Relaxed structures: GaTaO4

Films of GaTaO4 with (001) faces were cut to different thicknesses. Each has the bulk's composition, and bare surfaces. Indices refer to the conventional cell of the ordered crystal (C2/m). The in-plane lattice was held at the bulk's, and all atoms relaxed.

GaTaO4 (C2/m), relaxed in SOGGA (VASP):
{"group": "C2/m", "cell": {"a": 12.528, "b": 3.76, "c": 6.652, "beta": 106.92}, "sites": [["Ga", "4i", 0.0932, 0, 0.1959], ["O", "4i", 0.065, 0, 0.8821], ["O", "4i", 0.1265, 0, 0.4936], ["O", "4i", 0.1441, 0.5, 0.2064], ["O", "4i", 0.2287, 0.5, 0.8495], ["Ta", "4i", 0.1927, 0, 0.7725]]}

The (001) surface of GaTaO4 (C2/m), 6.4 Å film, relaxed in HSE06 (VASP):
12
Lattice="6.5387 -0.0009 0 -1.0752 3.5932 0 0 0 17.8823" pbc="T T F"
O 4.446 3.288 6.602
O 0.755 2.183 6.746
O 2.871 0.859 6.785
Ga 0.728 0.218 7.032
Ta 2.751 2.781 7.186
O 0.734 0.22 8.907
O 2.862 2.814 8.975
Ta 0.845 0.253 10.696
Ga 2.868 2.816 10.85
O 2.841 0.85 11.136
O 0.724 2.174 11.098
O 4.613 3.338 11.28

The (001) surface of GaTaO4 (C2/m), 6.4 Å film, relaxed in PBEsol (VASP):
12
Lattice="6.5558 0 0 -1.0775 3.6009 0 0 0 17.8823" pbc="T T F"
O 4.457 3.295 6.602
O 0.758 2.188 6.735
O 2.867 0.858 6.784
Ga 0.735 0.22 7.022
Ta 2.755 2.786 7.187
O 0.738 0.221 8.899
O 2.868 2.82 8.983
Ta 0.851 0.255 10.695
Ga 2.871 2.821 10.86
O 2.848 0.852 11.147
O 0.739 2.183 11.099
O 4.627 3.346 11.281

The (001) surface of GaTaO4 (C2/m), 6.4 Å film, relaxed in r2SCAN (VASP):
12
Lattice="6.5345 -0.0078 0 -1.0783 3.6036 0 0 0 17.8823" pbc="T T F"
O 4.441 3.292 6.589
O 0.744 2.186 6.736
O 2.851 0.853 6.791
Ga 0.74 0.221 7.019
Ta 2.746 2.785 7.188
O 0.729 0.218 8.899
O 2.862 2.819 8.983
Ta 0.845 0.253 10.694
Ga 2.851 2.816 10.863
O 2.846 0.852 11.146
O 0.739 2.184 11.091
O 4.606 3.341 11.293

The (001) surface of GaTaO4 (C2/m), 6.4 Å film, relaxed in SOGGA (VASP):
12
Lattice="6.5398 -0.0055 0 -1.0779 3.6022 0 0 0 17.8823" pbc="T T F"
O 4.442 3.291 6.606
O 0.751 2.187 6.735
O 2.853 0.854 6.79
Ga 0.734 0.22 7.023
Ta 2.741 2.782 7.191
O 0.741 0.222 8.897
O 2.854 2.816 8.986
Ta 0.854 0.255 10.692
Ga 2.86 2.818 10.859
O 2.844 0.851 11.148
O 0.742 2.184 11.093
O 4.615 3.343 11.276

The (001) surface of GaTaO4 (C2/m), 12.8 Å film, relaxed in HSE06 (VASP):
24
Lattice="6.5387 -0.0009 0 -1.0752 3.5932 0 0 0 24.2612" pbc="T T F"
O 4.437 3.285 6.562
O 2.851 0.853 6.8
O 0.747 2.181 6.758
Ga 0.716 0.214 7.014
Ta 2.755 2.782 7.186
O 0.633 0.19 8.898
O 2.909 2.828 8.968
Ta 0.867 0.259 10.673
O 2.782 0.833 10.829
Ga 2.845 2.809 10.869
O 0.611 2.14 11.164
O 4.594 3.332 11.361
O 2.598 2.735 12.901
O 1.117 0.334 13.097
O 5.485 1.641 13.432
Ga 4.346 3.258 13.392
Ta 0.862 2.215 13.588
O 4.282 3.239 15.294
O 1.095 2.285 15.363
Ta 4.437 3.285 17.075
Ga 1.012 2.26 17.247
O 0.982 0.294 17.504
O 5.415 1.62 17.461
O 2.755 2.782 17.699

The (001) surface of GaTaO4 (C2/m), 12.8 Å film, relaxed in PBEsol (VASP):
24
Lattice="6.5558 0 0 -1.0775 3.6009 0 0 0 24.2612" pbc="T T F"
O 4.447 3.292 6.563
O 2.849 0.852 6.805
O 0.75 2.186 6.755
Ga 0.721 0.216 7.015
Ta 2.759 2.787 7.189
O 0.63 0.189 8.899
O 2.92 2.835 8.979
Ta 0.876 0.262 10.683
O 2.795 0.836 10.834
Ga 2.852 2.815 10.877
O 0.618 2.147 11.177
O 4.608 3.34 11.365
O 2.603 2.741 12.897
O 1.115 0.334 13.084
O 5.494 1.644 13.427
Ga 4.359 3.266 13.384
Ta 0.857 2.218 13.578
O 4.292 3.246 15.282
O 1.103 2.292 15.363
Ta 4.453 3.294 17.072
Ga 1.012 2.265 17.246
O 0.983 0.294 17.506
O 5.44 1.628 17.457
O 2.764 2.789 17.698

The (001) surface of GaTaO4 (C2/m), 12.8 Å film, relaxed in r2SCAN (VASP):
24
Lattice="6.5345 -0.0078 0 -1.0783 3.6036 0 0 0 24.2612" pbc="T T F"
O 4.425 3.287 6.544
O 0.731 2.182 6.744
O 2.828 0.846 6.801
Ga 0.722 0.216 6.995
Ta 2.743 2.784 7.183
O 0.627 0.188 8.882
O 2.904 2.832 8.972
Ta 0.868 0.26 10.662
O 2.79 0.835 10.833
Ga 2.831 2.81 10.877
O 0.618 2.148 11.155
O 4.588 3.336 11.36
O 2.593 2.739 12.902
O 1.106 0.331 13.106
O 5.469 1.636 13.429
Ga 4.35 3.265 13.384
Ta 0.857 2.219 13.599
O 4.277 3.243 15.289
O 1.097 2.291 15.38
Ta 4.438 3.291 17.078
Ga 1.003 2.263 17.266
O 0.994 0.297 17.518
O 5.431 1.625 17.46
O 2.756 2.788 17.717

The (001) surface of GaTaO4 (C2/m), 12.8 Å film, relaxed in SOGGA (VASP):
24
Lattice="6.5398 -0.0055 0 -1.0779 3.6022 0 0 0 24.2612" pbc="T T F"
O 4.424 3.286 6.581
O 2.826 0.846 6.821
O 0.735 2.182 6.761
Ga 0.714 0.214 7.025
Ta 2.735 2.781 7.203
O 0.633 0.19 8.906
O 2.892 2.828 8.992
Ta 0.878 0.263 10.689
O 2.793 0.836 10.847
Ga 2.838 2.812 10.885
O 0.62 2.148 11.182
O 4.594 3.337 11.362
O 2.595 2.739 12.899
O 1.107 0.331 13.08
O 5.474 1.638 13.415
Ga 4.351 3.264 13.376
Ta 0.849 2.216 13.572
O 4.296 3.248 15.269
O 1.093 2.29 15.356
Ta 4.453 3.295 17.058
Ga 1.013 2.265 17.236
O 5.441 1.628 17.44
O 0.991 0.297 17.5
O 2.765 2.79 17.681

The (001) surface of GaTaO4 (C2/m), 19.1 Å film, relaxed in HSE06 (VASP):
36
Lattice="6.5387 -0.0009 0 -1.0752 3.5932 0 0 0 30.6401" pbc="T T F"
O 4.438 3.285 6.551
O 0.748 2.181 6.75
O 2.853 0.854 6.792
Ga 0.717 0.214 7.007
Ta 2.756 2.782 7.177
O 0.633 0.189 8.891
O 2.913 2.829 8.958
Ta 0.868 0.26 10.665
O 2.781 0.832 10.819
Ga 2.845 2.809 10.859
O 0.607 2.139 11.155
O 4.594 3.332 11.355
O 2.599 2.735 12.88
O 1.114 0.333 13.099
O 5.489 1.642 13.449
Ga 4.348 3.258 13.376
Ta 0.873 2.219 13.59
O 4.19 3.211 15.284
O 1.134 2.297 15.357
Ta 4.451 3.289 17.05
O 0.91 0.272 17.191
Ga 0.976 2.25 17.264
O 5.285 1.581 17.541
O 2.725 2.773 17.76
O 0.73 2.176 19.285
O 4.717 3.369 19.485
O 3.618 1.083 19.822
Ga 2.479 2.699 19.781
Ta 5.531 1.655 19.975
O 5.766 1.725 21.75
O 2.411 2.679 21.682
Ta 2.568 2.726 23.463
Ga 5.683 1.7 23.633
O 3.546 1.061 23.848
O 4.576 3.327 23.891
O 0.887 2.223 24.089

The (001) surface of GaTaO4 (C2/m), 19.1 Å film, relaxed in PBEsol (VASP):
36
Lattice="6.5558 0 0 -1.0775 3.6009 0 0 0 30.6401" pbc="T T F"
O 4.458 3.296 6.557
O 2.859 0.856 6.8
O 0.761 2.189 6.753
Ga 0.731 0.219 7.013
Ta 2.769 2.79 7.184
O 0.635 0.19 8.896
O 2.932 2.839 8.974
Ta 0.881 0.264 10.68
O 2.8 0.838 10.827
Ga 2.858 2.817 10.871
O 0.619 2.147 11.173
O 4.613 3.342 11.365
O 2.608 2.742 12.881
O 1.117 0.334 13.091
O 5.503 1.647 13.45
Ga 4.364 3.267 13.378
Ta 0.873 2.223 13.584
O 4.194 3.217 15.279
O 1.145 2.304 15.361
Ta 4.466 3.298 17.056
O 0.914 0.273 17.19
Ga 0.975 2.253 17.262
O 5.3 1.586 17.549
O 2.73 2.779 17.759
O 0.726 2.179 19.275
O 4.72 3.374 19.467
O 3.617 1.082 19.813
Ga 2.481 2.704 19.769
Ta 5.535 1.656 19.96
O 5.781 1.73 21.744
O 2.407 2.682 21.666
Ta 2.569 2.731 23.456
Ga 5.686 1.701 23.627
O 3.557 1.064 23.84
O 4.578 3.332 23.887
O 0.881 2.225 24.083

The (001) surface of GaTaO4 (C2/m), 19.1 Å film, relaxed in r2SCAN (VASP):
36
Lattice="6.5345 -0.0078 0 -1.0783 3.6036 0 0 0 30.6401" pbc="T T F"
O 4.433 3.29 6.52
O 0.74 2.184 6.718
O 2.836 0.849 6.781
Ga 0.73 0.218 6.972
Ta 2.752 2.787 7.162
O 0.636 0.19 8.86
O 2.915 2.835 8.951
Ta 0.877 0.262 10.641
O 2.797 0.837 10.811
Ga 2.84 2.813 10.856
O 0.622 2.149 11.133
O 4.596 3.338 11.345
O 2.601 2.742 12.873
O 1.11 0.332 13.101
O 5.481 1.64 13.438
Ga 4.36 3.268 13.364
Ta 0.876 2.225 13.594
O 4.181 3.214 15.271
O 1.134 2.303 15.369
Ta 4.439 3.291 17.046
O 0.913 0.273 17.203
Ga 0.955 2.249 17.276
O 5.283 1.581 17.539
O 2.713 2.775 17.767
O 0.719 2.178 19.296
O 4.693 3.367 19.507
O 3.596 1.076 19.829
Ga 2.475 2.704 19.784
Ta 5.517 1.651 19.999
O 2.4 2.681 21.689
O 5.758 1.723 21.78
Ta 2.563 2.73 23.478
Ga 5.663 1.695 23.669
O 3.557 1.064 23.859
O 4.575 3.332 23.922
O 0.882 2.227 24.12

The (001) surface of GaTaO4 (C2/m), 19.1 Å film, relaxed in SOGGA (VASP):
36
Lattice="6.5398 -0.0055 0 -1.0779 3.6022 0 0 0 30.6401" pbc="T T F"
O 4.43 3.288 6.578
O 2.832 0.847 6.819
O 0.741 2.184 6.765
Ga 0.718 0.215 7.028
Ta 2.741 2.783 7.201
O 0.633 0.189 8.909
O 2.9 2.83 8.99
Ta 0.877 0.262 10.693
O 2.791 0.835 10.846
Ga 2.837 2.811 10.883
O 0.614 2.146 11.184
O 4.592 3.337 11.37
O 2.593 2.738 12.89
O 1.102 0.33 13.094
O 5.476 1.639 13.445
Ga 4.348 3.263 13.38
Ta 0.858 2.219 13.586
O 4.194 3.217 15.278
O 1.127 2.3 15.362
Ta 4.463 3.298 17.054
O 0.923 0.276 17.195
Ga 0.973 2.254 17.261
O 5.297 1.585 17.546
O 2.728 2.779 17.75
O 0.729 2.18 19.27
O 4.707 3.371 19.456
O 3.608 1.08 19.795
Ga 2.484 2.706 19.757
Ta 5.522 1.652 19.947
O 2.421 2.687 21.65
O 5.766 1.726 21.731
Ta 2.58 2.734 23.439
Ga 5.681 1.7 23.612
O 3.567 1.067 23.821
O 4.58 3.333 23.875
O 0.891 2.229 24.062
